Relaxed structures: NiF2

In NiF2, every Ni atom was replaced by Mn, Fe or Pd. Each began in the structure of NiF2, and the atoms and the lattice relaxed within its symmetry.

MnF2 (P42/mnm), spin-polarized, relaxed in PBEsol (VASP):
{"group": "P4_2/mnm", "cell": {"a": 4.853, "c": 3.275}, "sites": [["F", "4f", 0.1969, 0.8031, 0.5], ["Mn", "2a", 0, 0, 0]]}

FeF2 (P42/mnm), spin-polarized, relaxed in PBEsol (VASP) (doubtful):
{"group": "P4_2/mnm", "cell": {"a": 5.007, "c": 2.771}, "sites": [["F", "4f", 0.2174, 0.7826, 0.5], ["Fe", "2a", 0, 0, 0]]}

PdF2 (P42/mnm), relaxed in LDA (SIESTA):
{"group": "P4_2/mnm", "cell": {"a": 4.701, "c": 3.458}, "sites": [["F", "4f", 0.1914, 0.8086, 0.5], ["Pd", "2a", 0, 0, 0]]}
